Relaxed structures: CuTlS2

One point defect at a time was put into CuTlS2: S vacancy; Tl-on-S antisite. The perfect cell has 32 atoms. Its lattice was held, and the atoms relaxed.

CuTlS2 (I-42d), relaxed in r2SCAN (our DFT code):
{"group": "I-42d", "cell": {"a": 5.627, "c": 11.258}, "sites": [["Cu", "4b", 0, 0, 0.5], ["S", "8d", 0.2034, 0.75, 0.625], ["Tl", "4a", 0, 0, 0]]}

CuTlS2 (I-42d), relaxed in PBEsol (our DFT code):
{"group": "I-42d", "cell": {"a": 5.581, "c": 11.173}, "sites": [["Cu", "4b", 0, 0, 0.5], ["S", "8d", 0.2006, 0.75, 0.625], ["Tl", "4a", 0, 0, 0]]}

CuTlS2 (I-42d), relaxed in vdW-DF2 (VASP):
{"group": "I-42d", "cell": {"a": 5.881, "c": 11.772}, "sites": [["Cu", "4b", 0, 0, 0.5], ["S", "8d", 0.1987, 0.75, 0.625], ["Tl", "4a", 0, 0, 0]]}

CuTlS2 (I-42d), relaxed in r2SCAN+D3(BJ) (our DFT code):
{"group": "I-42d", "cell": {"a": 5.596, "c": 11.191}, "sites": [["Cu", "4b", 0, 0, 0.5], ["S", "8d", 0.2033, 0.75, 0.625], ["Tl", "4a", 0, 0, 0]]}

A neutral S vacancy in CuTlS2 (I-42d), 32-atom cell, relaxed in r2SCAN (our DFT code):
{"group": "C2", "cell": {"a": 11.254, "b": 11.254, "c": 12.586, "beta": 116.56}, "sites": [["Cu", "4c", 0.0582, 0.1905, 0.3716], ["Cu", "4c", 0.0597, 0.4407, 0.8732], ["Cu", "4c", 0.0673, 0.9437, 0.8769], ["Cu", "4c", 0.0824, 0.6648, 0.346], ["S", "2a", 0, 0.043, 0], ["S", "2a", 0, 0.5447, 0], ["S", "2b", 0, 0.2919, 0.5], ["S", "4c", 0.1014, 0.3183, 0.2528], ["S", "4c", 0.1026, 0.0632, 0.7485], ["S", "4c", 0.1028, 0.8197, 0.246], ["S", "4c", 0.1063, 0.5661, 0.7512], ["S", "4c", 0.245, 0.0882, 0.503], ["S", "4c", 0.2478, 0.3394, 0.999], ["Tl", "4c", 0.1476, 0.9044, 0.6006], ["Tl", "4c", 0.1826, 0.195, 0.1267], ["Tl", "4c", 0.1863, 0.4448, 0.617], ["Tl", "4c", 0.1937, 0.6876, 0.1274]]}

A neutral S vacancy in CuTlS2 (I-42d), 32-atom cell, relaxed in PBEsol (our DFT code):
{"group": "C2", "cell": {"a": 11.162, "b": 11.162, "c": 12.49, "beta": 116.54}, "sites": [["Cu", "4c", 0.0568, 0.4397, 0.8714], ["Cu", "4c", 0.0593, 0.1906, 0.3723], ["Cu", "4c", 0.0681, 0.9429, 0.8784], ["Cu", "4c", 0.0823, 0.6647, 0.3458], ["S", "2a", 0, 0.0422, 0], ["S", "2a", 0, 0.5416, 0], ["S", "2b", 0, 0.2897, 0.5], ["S", "4c", 0.1003, 0.0637, 0.7492], ["S", "4c", 0.1004, 0.8199, 0.2453], ["S", "4c", 0.1047, 0.5644, 0.751], ["S", "4c", 0.1063, 0.3189, 0.2566], ["S", "4c", 0.2439, 0.0882, 0.504], ["S", "4c", 0.2458, 0.3406, 0.9973], ["Tl", "4c", 0.1457, 0.9099, 0.601], ["Tl", "4c", 0.1841, 0.1945, 0.1269], ["Tl", "4c", 0.1866, 0.4437, 0.6171], ["Tl", "4c", 0.1923, 0.6874, 0.1268]]}

A neutral S vacancy in CuTlS2 (I-42d), 32-atom cell, relaxed in vdW-DF2 (VASP):
{"group": "C2", "cell": {"a": 11.761, "b": 11.761, "c": 13.159, "beta": 116.54}, "sites": [["Cu", "4c", 0.0549, 0.1897, 0.3706], ["Cu", "4c", 0.0641, 0.9469, 0.8736], ["Cu", "4c", 0.0662, 0.4397, 0.8789], ["Cu", "4c", 0.0826, 0.6676, 0.3472], ["S", "2a", 0, 0.0404, 0], ["S", "2a", 0, 0.5405, 0], ["S", "2b", 0, 0.2878, 0.5], ["S", "4c", 0.0878, 0.3154, 0.2451], ["S", "4c", 0.1014, 0.567, 0.7535], ["S", "4c", 0.1027, 0.0605, 0.7467], ["S", "4c", 0.1032, 0.8197, 0.2472], ["S", "4c", 0.2459, 0.8422, 0.9972], ["S", "4c", 0.2491, 0.0963, 0.5001], ["Tl", "4c", 0.1564, 0.8973, 0.5943], ["Tl", "4c", 0.1829, 0.1957, 0.1272], ["Tl", "4c", 0.184, 0.447, 0.6186], ["Tl", "4c", 0.1946, 0.6867, 0.1274]]}

A neutral S vacancy in CuTlS2 (I-42d), 32-atom cell, relaxed in r2SCAN+D3(BJ) (our DFT code):
{"group": "C2", "cell": {"a": 11.192, "b": 11.192, "c": 12.512, "beta": 116.57}, "sites": [["Cu", "4c", 0.0573, 0.1896, 0.3712], ["Cu", "4c", 0.0607, 0.442, 0.8732], ["Cu", "4c", 0.0675, 0.9443, 0.8769], ["Cu", "4c", 0.0825, 0.6663, 0.3476], ["S", "2a", 0, 0.0434, 0], ["S", "2a", 0, 0.5449, 0], ["S", "2b", 0, 0.2918, 0.5], ["S", "4c", 0.0998, 0.3185, 0.2526], ["S", "4c", 0.1027, 0.8208, 0.2463], ["S", "4c", 0.104, 0.0612, 0.747], ["S", "4c", 0.1065, 0.5676, 0.7506], ["S", "4c", 0.2438, 0.0875, 0.5034], ["S", "4c", 0.2481, 0.3396, 0.9983], ["Tl", "4c", 0.1477, 0.8996, 0.599], ["Tl", "4c", 0.182, 0.1962, 0.1264], ["Tl", "4c", 0.1861, 0.4453, 0.6167], ["Tl", "4c", 0.1939, 0.6874, 0.1285]]}

A neutral Tl-on-S antisite in CuTlS2 (I-42d), 32-atom cell, relaxed in r2SCAN (our DFT code):
32
Lattice="5.6271 5.6271 0 -5.6271 5.6271 0 0 5.6271 11.2576" pbc="T T T"
Cu 2.8 2.934 0.009
Tl 5.526 5.735 0.032
S -1.656 7.089 1.337
S 1.578 9.802 1.307
S 1.694 4.361 1.375
S 3.923 7.166 1.375
Cu -2.396 5.249 2.35
Cu 2.845 5.744 2.782
Tl -0.071 8.441 2.879
Tl 0.263 2.701 2.953
S -1.35 4.553 4.208
S 1.407 6.798 4.222
S -1.464 10.18 4.235
Tl 1.407 11.462 4.222
Tl -3.076 8.329 5.49
Tl 2.885 8.441 5.565
Cu -0.031 5.744 5.661
Cu -0.418 10.876 6.093
S -1.109 7.166 7.068
S 1.236 9.802 7.136
S -4.507 9.988 7.068
S -1.157 12.716 7.106
Tl 2.915 11.362 8.411
Cu 0.014 14.188 8.434
Cu 0.005 8.478 8.534
Tl -2.898 11.314 8.498
S 1.408 12.992 9.763
S 1.406 7.365 9.938
S 4.22 9.65 9.85
S -1.407 9.68 9.85
Cu -2.819 8.478 11.166
Tl 0.084 11.314 11.203

A neutral Tl-on-S antisite in CuTlS2 (I-42d), 32-atom cell, relaxed in PBEsol (our DFT code):
32
Lattice="5.5812 5.5812 0 -5.5812 5.5812 0 0 5.5812 11.1734" pbc="T T T"
Tl -0.087 0.108 0.031
Cu 2.781 2.909 0.003
S -1.645 7.047 1.325
S 1.588 9.723 1.299
S 1.692 4.309 1.376
S 3.892 7.106 1.382
Cu -2.373 5.23 2.338
Cu 2.825 5.688 2.763
Tl 0.25 2.686 2.94
Tl -0.052 8.379 2.861
S -1.334 4.52 4.173
S 1.395 6.717 4.19
S -1.456 10.101 4.207
Tl 1.395 11.381 4.19
Tl -3.04 8.267 5.44
Tl 2.842 8.379 5.519
Cu -0.034 5.688 5.617
Cu -0.418 10.811 6.042
S -1.101 7.106 6.998
S -4.483 9.89 7.004
S 1.203 9.723 7.081
S -1.146 12.628 7.055
Tl 2.878 11.27 8.349
Tl -2.866 11.211 8.424
Cu 0.009 14.071 8.377
Cu 0 8.4 8.463
S 1.391 12.896 9.702
S -1.395 9.576 9.777
S 4.186 9.566 9.777
S 1.4 7.315 9.851
Cu -2.791 8.4 11.09
Tl 0.075 11.211 11.13

A neutral Tl-on-S antisite in CuTlS2 (I-42d), 32-atom cell, relaxed in vdW-DF2 (VASP):
32
Lattice="5.8805 5.8805 0 -5.8805 5.8805 0 0 5.8805 11.772" pbc="T T T"
Tl 5.801 5.978 0.038
S 1.801 4.563 1.417
S -1.742 7.407 1.373
S 4.091 7.467 1.434
S 1.718 10.25 1.378
Cu -2.454 5.512 2.439
Cu 2.951 6.019 2.894
Tl -0.074 8.817 2.998
Tl 0.261 2.855 3.097
S -1.428 4.814 4.405
S 1.47 7.061 4.414
S -1.512 10.694 4.424
Tl 1.47 11.943 4.414
Tl -3.201 8.735 5.732
Tl 3.014 8.817 5.831
Cu -0.01 6.019 5.935
Cu -0.487 11.392 6.39
S -1.151 7.467 7.395
S -4.741 10.443 7.412
S 1.222 10.25 7.451
S -1.199 13.288 7.456
Tl 3.02 11.858 8.791
Cu 0.023 14.84 8.835
Cu -0.003 8.823 8.914
Tl -3.028 11.805 8.908
S 1.468 13.604 10.215
S -1.47 10.05 10.3
S 4.41 10.063 10.3
S 1.472 7.724 10.386
Cu -2.938 8.823 11.687
Tl 0.088 11.805 11.693
Cu 2.918 8.96 11.766

A neutral Tl-on-S antisite in CuTlS2 (I-42d), 32-atom cell, relaxed in r2SCAN+D3(BJ) (our DFT code):
32
Lattice="5.5962 5.5962 0 -5.5962 5.5962 0 0 5.5962 11.1907" pbc="T T T"
Cu 2.782 2.924 0.01
Tl 5.489 5.708 0.036
S -1.657 7.051 1.33
S 1.554 9.743 1.299
S 1.682 4.343 1.371
S 3.903 7.14 1.377
Cu -2.38 5.206 2.328
Cu 2.832 5.716 2.769
Tl 0.281 2.672 2.936
Tl -0.083 8.393 2.869
S -1.325 4.518 4.173
S 1.399 6.766 4.197
S -1.473 10.114 4.22
Tl 1.399 11.377 4.197
Tl -3.079 8.268 5.457
Tl 2.881 8.393 5.524
Cu -0.034 5.716 5.624
Cu -0.418 10.802 6.065
S -1.105 7.14 7.016
S -4.48 9.939 7.022
S 1.244 9.743 7.094
S -1.141 12.647 7.063
Tl -2.879 11.261 8.446
Tl 2.905 11.304 8.357
Cu 0.016 14.116 8.383
Cu 0.005 8.437 8.483
S 1.404 12.923 9.703
S -1.399 9.634 9.792
S 4.197 9.599 9.792
S 1.394 7.327 9.881
Cu -2.803 8.437 11.101
Tl 0.081 11.261 11.138
